Computed properties of SrGaP (Pnma)

The starting structure is a calculated one from the Open Quantum Materials Database.

Structure relaxed by r2SCAN in our DFT code. Relaxed separately: PBEsol (our DFT code) and the machine-learned potential SevenNet-l3i5.

Computing times, on virtual CPUs of a shared Intel Xeon server
Method | k-points | One run
r2SCAN (our DFT code) | 3×5×3 | 54 s on 1 CPU
r2SCAN (VASP) | 3×5×3 | not given
PBEsol (our DFT code) | 3×5×3 | 34 s on 1 CPU
rMS-RPBEl (VASP) | 3×5×3 | not given
r2SCAN+rVV10 (our DFT code) | 3×5×3 | 31 s on 1 CPU
HSE06 (our DFT code) | 2×4×2 | 1.9 min on 1 CPU
HISS+SOC (our DFT code) | 2×4×2 | 5.2 min on 4 CPUs
HSE06 (VASP) | 2×4×2 | not given
SevenNet-l3i5 | n/a | under 1 s on 1 CPU
One run is the wall time to compute the 12-atom cell from scratch, at fixed geometry with those k-points, plus any analysis of its bands, orbitals and charges, which differs between methods. Semilocal runs correct the energies, forces and stresses of HSE06 (our DFT code), HISS+SOC (our DFT code) and HSE06 (VASP) for a coarse k-mesh, and a single run's time leaves them out.

The formation energy's elemental references include orthorhombic P.

The crystal is orthorhombic (Pnma). Its primitive cell in extended XYZ format, in Å:
12
Lattice="7.2703 0 0 0 4.6013 0 0 0 8.7275" pbc="T T T"
P 4.816 1.15 2.768
P 2.455 3.451 5.96
P 6.09 3.451 7.132
P 1.18 1.15 1.596
Ga 7.188 1.15 3.7
Ga 0.082 3.451 5.028
Ga 3.717 3.451 8.064
Ga 3.553 1.15 0.664
Sr 4.571 1.15 5.77
Sr 2.699 3.451 2.957
Sr 6.334 3.451 1.407
Sr 0.936 1.15 7.321

At 0 K, PBEsol finds no imaginary vibration at the zone centre.

Property | r2SCAN | PBEsol | SevenNet-l3i5
Formation energy (eV/atom) | −0.946 | −0.831 | −0.820
Volume per atom (Å³) | 24.33 | 23.53 | 24.57
Bulk modulus (GPa) | n/a | 48 | 46
Shear modulus (GPa) | n/a | 35 | 21
Debye temperature from elasticity (K) | n/a | 321 | 253
Highest TO phonon at Γ (cm⁻¹) | n/a | 301 | 267

It has no band gap in r2SCAN. It has none in HSE06 or HISS+SOC either.